Relaxed structures: GeI2

Sheets with different numbers of (0001) layers were taken from layered GeI2, stacked as in the bulk. Each sheet stands free in vacuum, and its atoms and in-plane lattice relaxed.

GeI2 (P-3m1), relaxed in rev-vdW-DF2 (Quantum ESPRESSO):
{"group": "P-3m1", "cell": {"a": 4.238, "c": 20.874}, "sites": [["Ge", "1a", 0, 0, 0], ["Ge", "2d", "1/3", "2/3", 0.3318], ["I", "2c", 0, 0, 0.2473], ["I", "2d", "1/3", "2/3", 0.0845], ["I", "2d", "1/3", "2/3", 0.5834]]}

GeI2 (started in P-3m1), relaxed in LDA (GPAW):
{"group": "R-3m", "cell": {"a": 4.141, "c": 20.165}, "sites": [["Ge", "3a", 0, 0, 0], ["I", "6c", 0, 0, 0.2474]]}

GeI2 (P-3m1), relaxed in r2SCAN+rVV10 (VASP):
{"group": "P-3m1", "cell": {"a": 4.222, "c": 20.838}, "sites": [["Ge", "1a", 0, 0, 0], ["Ge", "2d", "1/3", "2/3", 0.3334], ["I", "2c", 0, 0, 0.2493], ["I", "2d", "1/3", "2/3", 0.084], ["I", "2d", "1/3", "2/3", 0.5826]]}

A sheet of GeI2 (P-3m1), 1 layer, relaxed in rev-vdW-DF2 (Quantum ESPRESSO):
3
Lattice="4.2383 0 0 -2.1191 3.6704 0 0 0 16.5279" pbc="T T F"
I 0 2.447 6.498
Ge 0 0 8.264
I 2.119 1.223 10.03

A sheet of GeI2 (P-3m1), 1 layer, relaxed in LDA (GPAW):
3
Lattice="4.1389 0 0 -2.0695 3.5844 0 0 0 16.5279" pbc="T T F"
I 0 2.39 6.536
Ge 0 0 8.264
I 2.069 1.195 9.992

A sheet of GeI2 (P-3m1), 1 layer, relaxed in r2SCAN+rVV10 (VASP):
3
Lattice="4.2264 0 0 -2.1132 3.6602 0 0 0 16.5279" pbc="T T F"
I 0 2.44 6.513
Ge 0 0 8.264
I 2.113 1.22 10.015

A sheet of GeI2 (P-3m1), 2 layers, relaxed in rev-vdW-DF2 (Quantum ESPRESSO):
6
Lattice="4.238 0 0 -2.119 3.6702 0 0 0 23.4611" pbc="T T F"
I 0 2.447 6.479
Ge 0 0 8.243
I 2.119 1.223 10.01
I 0 0 13.447
Ge 2.119 1.223 15.213
I 0 2.447 16.978

A sheet of GeI2 (P-3m1), 2 layers, relaxed in LDA (GPAW):
6
Lattice="4.1401 0 0 -2.0701 3.5855 0 0 0 23.4611" pbc="T T F"
I 0 2.39 6.633
Ge 0 0 8.36
I 2.07 1.195 10.093
I 0 0 13.364
Ge 2.07 1.195 15.097
I 0 2.39 16.824

A sheet of GeI2 (P-3m1), 2 layers, relaxed in r2SCAN+rVV10 (VASP):
6
Lattice="4.2232 0 0 -2.1116 3.6574 0 0 0 23.4611" pbc="T T F"
I 0 2.438 6.476
Ge 0 0 8.227
I 2.112 1.219 9.981
I 0 0 13.476
Ge 2.112 1.219 15.23
I 0 2.438 16.981

A sheet of GeI2 (P-3m1), 4 layers, relaxed in rev-vdW-DF2 (Quantum ESPRESSO):
12
Lattice="4.2406 0 0 -2.1203 3.6725 0 0 0 37.4015" pbc="T T F"
I 0 2.448 6.541
Ge 0 0 8.306
I 2.12 1.224 10.069
I 0 0 13.473
Ge 2.12 1.224 15.235
I 0 2.448 16.998
I 2.12 1.224 20.404
Ge 0 2.448 22.166
I 0 0 23.928
I 0 2.448 27.333
Ge 0 0 29.096
I 2.12 1.224 30.86

A sheet of GeI2 (P-3m1), 4 layers, relaxed in LDA (GPAW):
12
Lattice="4.1406 0 0 -2.0703 3.5859 0 0 0 37.4015" pbc="T T F"
I 0 2.391 6.867
Ge 0 0 8.593
I 2.07 1.195 10.326
I 0 0 13.598
Ge 2.07 1.195 15.331
I 0 2.391 17.064
I 2.07 1.195 20.338
Ge 0 2.391 22.07
I 0 0 23.803
I 0 2.391 27.075
Ge 0 0 28.808
I 2.07 1.195 30.535

A sheet of GeI2 (P-3m1), 4 layers, relaxed in r2SCAN+rVV10 (VASP):
12
Lattice="4.2247 0 0 -2.1124 3.6587 0 0 0 37.4015" pbc="T T F"
I 0 2.439 6.545
Ge 0 0 8.297
I 2.112 1.22 10.047
I 0 0 13.491
Ge 2.112 1.22 15.241
I 0 2.439 16.989
I 2.112 1.22 20.412
Ge 0 2.439 22.16
I 0 0 23.91
I 0 2.439 27.354
Ge 0 0 29.104
I 2.112 1.22 30.856
